Crystal record: Sr4ZrCr3O12 (Cmmm)

The starting structure is that of Sr4HfTi3O12 (Cmmm), with Ti replaced by Cr, and Hf replaced by Zr.

VASP relaxed the atoms and the lattice in PBE+U, with PBE PAW potentials (O, Cr_pv, Sr_sv, Zr_sv), a 520 eV cutoff, Gaussian smearing of 0.05 eV, U = 3.7 eV on Cr d and 3×3×6 k-points along the computed cell's own vectors. r2SCAN was run once at that geometry, with no U, from the same starting spins. Its potential for Cr has the 3p shell in the core. The spins are collinear and spin–orbit coupling is left out, so no moment has an orbital part. An atom's moment is the part within a sphere round it, so the atoms' moments needn't add up to the cell's. In a test, such moments on V to Ni lay typically 0.2 to 0.4 μB from measured ordered moments. In a test, a search of spin orders like the one below ended with antiparallel spins for three in four known antiferromagnets, and with parallel ones for seven in eight ferromagnets.

Computing times, on virtual CPUs of a shared Intel Xeon server
Method | k-points | Work | Runs | Total CPU time
PBE+U (VASP) | 3×3×6 | 1 cell of 20 atoms, relaxed | 16 | 13 h
r2SCAN (VASP) | 3×3×6 | 1 cell of 20 atoms, fixed geometry | 1 | 57 min
A total includes any relaxation, mostly from another method's geometry, and further runs for band edges, spin states, other properties or references, whose cells and meshes can differ.

A machine-learned potential finds that the relaxed structure, once disturbed, distorts and gains about 8 meV per atom or more. In a metal, r2SCAN tends to overstate moments. The PBE+U formation energy is against the pure elements, each relaxed by the same method but with no U on Cr. It includes the fitted corrections of Wang et al. (2021) that the Materials Project uses: −0.687 eV for each O and −1.999 eV for each Cr. In a test on known compounds, such values lay typically 0.05 eV per atom from measured enthalpies, and over 0.18 in one case of ten. It doesn't show whether the crystal is stable against other compounds.

Net spin moment of the 20-atom cell: PBE+U gives 6.20 μB, r2SCAN gives 6.00 μB
Formation energy: PBE+U gives −2.842 eV/atom
Volume: PBE+U gives 12.45 Å³ per atom

In PBE+U the state given has parallel spins, and no gap or one of under 0.1 eV. Its spins started with sizes of 4 μB on Cr. The crystal was first relaxed from a start with parallel spins, and two other patterns of signs were then tried at that geometry. The first state is the one given. The nearest other had antiparallel spins that don't cancel, with a net moment of 1.55 μB for this cell, and lay 189 meV per atom of Cr above it. An order that wasn't tried may lie lower. The relaxation kept the symmetry of the atoms and their starting spins. Any distortions of under 0.02 Å were then averaged out.

The crystal is orthorhombic, Cmmm (No. 65), with a = 7.840 Å, b = 15.636 Å, c = 4.062 Å. These and the sites are of the conventional cell, and the computed one has 20 atoms.

Element | Site | Position | Spin moment in PBE+U (μB) | Spin moment in r2SCAN (μB)
O | 4i | 0, 0.3750, 0 | −0.04 | −0.05
O | 4i | 0, 0.1324, 0 | −0.05 | −0.03
O | 4e | 1/4, 1/4, 0 | −0.05 | −0.07
O | 4g | 0.2622, 0, 0 | −0.05 | −0.02
O | 4j | 0, 0.2533, 1/2 | 0.04 | 0.01
O | 2c | 0, 1/2, 1/2 | 0.04 | −0.01
O | 2d | 0, 0, 1/2 | 0.02 | 0.00
Cr | 4i | 0, 0.2513, 0 | 2.10 | 2.08
Cr | 2b | 0, 1/2, 0 | 2.06 | 1.96
Sr | 8q | 0.2609, 0.1298, 1/2 | 0.00 | 0.00
Zr | 2a | 0, 0, 0 | 0.01 | 0.03